Crystal record: HfVSe3Te (P3m1)

HfVSe3Te was derived from HfTaSe3Te (P3m1; itself made from HfSe2 by substitution) by replacing Ta by V.

The geometry is from rVV10 (our DFT code, 420 eV cutoff) under symmetry constraints. Single-point runs followed with the hybrid HSE06 (our DFT code). Values from r2SCAN+rVV10 (our DFT code) follow a separate relaxation.

Computing times, on virtual CPUs of a shared Intel Xeon server
Method | k-points | One run
rVV10 (our DFT code) | 12×12×3 | 2.5 min on 1 CPU
r2SCAN+rVV10 (our DFT code) | 12×12×3 | 2.4 min on 2 CPUs
HSE06 (our DFT code) | 11×11×3 | 3.4 min on 16 CPUs
PBEsol+DMFT (w2dynamics) | 10×10×4 | not given
One run is the wall time to compute the 6-atom cell from scratch, at fixed geometry with those k-points, plus any analysis of its bands, orbitals and charges, which differs between methods. DMFT's k-points and times are for primitive cells, which can have fewer atoms, and one run covers its bands and all the iterations of its loop.

HSE06 tends to make a metal's bands too wide and its moments too large, so a GGA is often nearer to measurement. Bulk HfVSe3Te was computed with parallel spins. At its relaxed geometry under rVV10, the lower of two antiparallel starts ends within 15 meV per magnetic atom, so the true order is left open. The geometry comes from the rVV10 functional, which tends to make lattice constants too large, by up to about 3%.

The crystal is trigonal (P3m1). Its primitive cell in POSCAR format:
HfVSe3Te
1.0
3.7077 0 0
-1.8538 3.2109 0
0 0 12.5693
Se Te Hf V
3 1 1 1
Direct
0.6667 0.3333 0.1218
0 0 0.863
0.6667 0.3333 0.6266
0 0 0.3769
0.3333 0.6667 0.9923
0.3333 0.6667 0.5193

Property | Method and value
Formation energy (eV/atom) | rVV10 gives −0.843, r2SCAN+rVV10 gives −1.081
Spin moment per atom (μB) | rVV10 gives 0.19, HSE06 gives 0.24, r2SCAN+rVV10 gives 0.20
Volume per atom (Å³) | rVV10 gives 24.94, r2SCAN+rVV10 gives 24.55
Bulk modulus (GPa) | rVV10 gives 35

It has no band gap in rVV10, and the states at the Fermi level are mainly V d. It has none in HSE06 either. VdW-DF2 in the program VASP disagrees on the volume per atom, giving 27.64 Å³. Dynamical mean-field theory (PBEsol+DMFT in w2dynamics; U = 4.9 eV and J = 0.64 eV on V d; a static U of 3 eV on Se p and 2 eV on Te p) describes the paramagnet at 600 K. Such results depend on U and J, and some true Mott insulators stay metals. The paramagnet is a metal whose quasiparticles are damped, so its mass enhancement is rough. It has a mass enhancement of 2.3 and unscreened d moments of up to 1.2 μB.

At 0 K, rVV10 finds no imaginary vibration at the zone centre, though r2SCAN+rVV10 finds a vibration that is very soft or unstable.